Relaxed structures: RuCu8Al3

One point defect at a time was put into RuCu8Al3: Ru-on-Cu antisite (site 1 of 8); Al-on-Cu antisite (site 2 of 8); Cu vacancy (site 6 of 8). The perfect cell has 36 atoms. Its lattice was held, and the atoms relaxed.

RuCu8Al3 (P3m1), relaxed in PBEsol:
{"group": "P3m1", "cell": {"a": 4.101, "c": 10.03}, "sites": [["Al", "1a", 0, 0, 0.0001], ["Al", "1b", "1/3", "2/3", 0.331], ["Al", "1c", "2/3", "1/3", 0.6685], ["Cu", "1a", 0, 0, 0.2515], ["Cu", "1a", 0, 0, 0.5006], ["Cu", "1a", 0, 0, 0.7518], ["Cu", "1b", "1/3", "2/3", 0.0789], ["Cu", "1b", "1/3", "2/3", 0.5779], ["Cu", "1b", "1/3", "2/3", 0.8229], ["Cu", "1c", "2/3", "1/3", 0.1761], ["Cu", "1c", "2/3", "1/3", 0.4217], ["Ru", "1c", "2/3", "1/3", 0.919]]}

A neutral Ru-on-Cu antisite (site 1 of 8) in RuCu8Al3 (P3m1), 36-atom cell, relaxed in r2SCAN:
{"group": "P31m", "cell": {"a": 7.122, "c": 10.053}, "sites": [["Al", "1a", 0, 0, 0.6809], ["Al", "2b", "1/3", "2/3", 0.6633], ["Al", "3c", 0, 0.3342, 0.0029], ["Al", "3c", 0, 0.6856, 0.327], ["Cu", "1a", 0, 0, 0.4442], ["Cu", "2b", "1/3", "2/3", 0.1699], ["Cu", "2b", "1/3", "2/3", 0.415], ["Cu", "3c", 0, 0.3389, 0.5017], ["Cu", "3c", 0, 0.339, 0.7527], ["Cu", "3c", 0, 0.3536, 0.2547], ["Cu", "3c", 0, 0.6625, 0.0742], ["Cu", "3c", 0, 0.671, 0.5767], ["Cu", "3c", 0, 0.6724, 0.8212], ["Ru", "1a", 0, 0, 0.1873], ["Ru", "1a", 0, 0, 0.9297], ["Ru", "2b", "1/3", "2/3", 0.9143]]}

A neutral Ru-on-Cu antisite (site 1 of 8) in RuCu8Al3 (P3m1), 36-atom cell, relaxed in PBEsol:
{"group": "P31m", "cell": {"a": 7.103, "c": 10.03}, "sites": [["Al", "1a", 0, 0, 0.3189], ["Al", "2b", "1/3", "2/3", 0.3374], ["Al", "3c", 0, 0.3137, 0.6737], ["Al", "3c", 0, 0.6657, 0.9958], ["Cu", "1a", 0, 0, 0.5556], ["Cu", "2b", "1/3", "2/3", 0.5858], ["Cu", "2b", "1/3", "2/3", 0.8309], ["Cu", "3c", 0, 0.3273, 0.1792], ["Cu", "3c", 0, 0.3283, 0.4241], ["Cu", "3c", 0, 0.3372, 0.927], ["Cu", "3c", 0, 0.6458, 0.7441], ["Cu", "3c", 0, 0.6604, 0.4973], ["Cu", "3c", 0, 0.6606, 0.2459], ["Ru", "1a", 0, 0, 0.0701], ["Ru", "1a", 0, 0, 0.813], ["Ru", "2b", "1/3", "2/3", 0.0862]]}

A neutral Al-on-Cu antisite (site 2 of 8) in RuCu8Al3 (P3m1), 36-atom cell, relaxed in r2SCAN:
{"group": "P31m", "cell": {"a": 7.122, "c": 10.053}, "sites": [["Al", "1a", 0, 0, 0.0565], ["Al", "1a", 0, 0, 0.3188], ["Al", "2b", "1/3", "2/3", 0.3417], ["Al", "3c", 0, 0.324, 0.6671], ["Al", "3c", 0, 0.6356, 0.9971], ["Cu", "1a", 0, 0, 0.5531], ["Cu", "1a", 0, 0, 0.7885], ["Cu", "2b", "1/3", "2/3", 0.0911], ["Cu", "2b", "1/3", "2/3", 0.591], ["Cu", "2b", "1/3", "2/3", 0.8372], ["Cu", "3c", 0, 0.3251, 0.1769], ["Cu", "3c", 0, 0.3264, 0.4206], ["Cu", "3c", 0, 0.6546, 0.7505], ["Cu", "3c", 0, 0.6578, 0.2533], ["Cu", "3c", 0, 0.658, 0.502], ["Ru", "3c", 0, 0.3045, 0.9194]]}

A neutral Al-on-Cu antisite (site 2 of 8) in RuCu8Al3 (P3m1), 36-atom cell, relaxed in PBEsol:
{"group": "P31m", "cell": {"a": 7.103, "c": 10.03}, "sites": [["Al", "1a", 0, 0, 0.6858], ["Al", "1a", 0, 0, 0.9476], ["Al", "2b", "1/3", "2/3", 0.6557], ["Al", "3c", 0, 0.3661, 0.0018], ["Al", "3c", 0, 0.6781, 0.3344], ["Cu", "1a", 0, 0, 0.2152], ["Cu", "1a", 0, 0, 0.4518], ["Cu", "2b", "1/3", "2/3", 0.16], ["Cu", "2b", "1/3", "2/3", 0.4059], ["Cu", "2b", "1/3", "2/3", 0.9063], ["Cu", "3c", 0, 0.3445, 0.497], ["Cu", "3c", 0, 0.3448, 0.7455], ["Cu", "3c", 0, 0.3473, 0.2484], ["Cu", "3c", 0, 0.6761, 0.5809], ["Cu", "3c", 0, 0.6772, 0.8247], ["Ru", "3c", 0, 0.6969, 0.082]]}

A neutral Cu vacancy (site 6 of 8) in RuCu8Al3 (P3m1), 36-atom cell, relaxed in r2SCAN:
{"group": "P31m", "cell": {"a": 7.122, "c": 10.053}, "sites": [["Al", "1a", 0, 0, 0.3587], ["Al", "2b", "1/3", "2/3", 0.3278], ["Al", "3c", 0, 0.3129, 0.6638], ["Al", "3c", 0, 0.6623, 0.9996], ["Cu", "1a", 0, 0, 0.0892], ["Cu", "1a", 0, 0, 0.8084], ["Cu", "2b", "1/3", "2/3", 0.0769], ["Cu", "2b", "1/3", "2/3", 0.5787], ["Cu", "2b", "1/3", "2/3", 0.8257], ["Cu", "3c", 0, 0.3416, 0.1744], ["Cu", "3c", 0, 0.3463, 0.4199], ["Cu", "3c", 0, 0.6532, 0.7509], ["Cu", "3c", 0, 0.6765, 0.2538], ["Cu", "3c", 0, 0.6851, 0.5034], ["Ru", "3c", 0, 0.3244, 0.9164]]}

A neutral Cu vacancy (site 6 of 8) in RuCu8Al3 (P3m1), 36-atom cell, relaxed in PBEsol:
{"group": "P31m", "cell": {"a": 7.103, "c": 10.03}, "sites": [["Al", "1a", 0, 0, 0.6359], ["Al", "2b", "1/3", "2/3", 0.6751], ["Al", "3c", 0, 0.3359, 0.9989], ["Al", "3c", 0, 0.6884, 0.3369], ["Cu", "1a", 0, 0, 0.1906], ["Cu", "1a", 0, 0, 0.9093], ["Cu", "2b", "1/3", "2/3", 0.1762], ["Cu", "2b", "1/3", "2/3", 0.4236], ["Cu", "2b", "1/3", "2/3", 0.9262], ["Cu", "3c", 0, 0.3137, 0.4949], ["Cu", "3c", 0, 0.3201, 0.7444], ["Cu", "3c", 0, 0.3466, 0.2475], ["Cu", "3c", 0, 0.6518, 0.5806], ["Cu", "3c", 0, 0.6558, 0.8263], ["Ru", "3c", 0, 0.6743, 0.084]]}
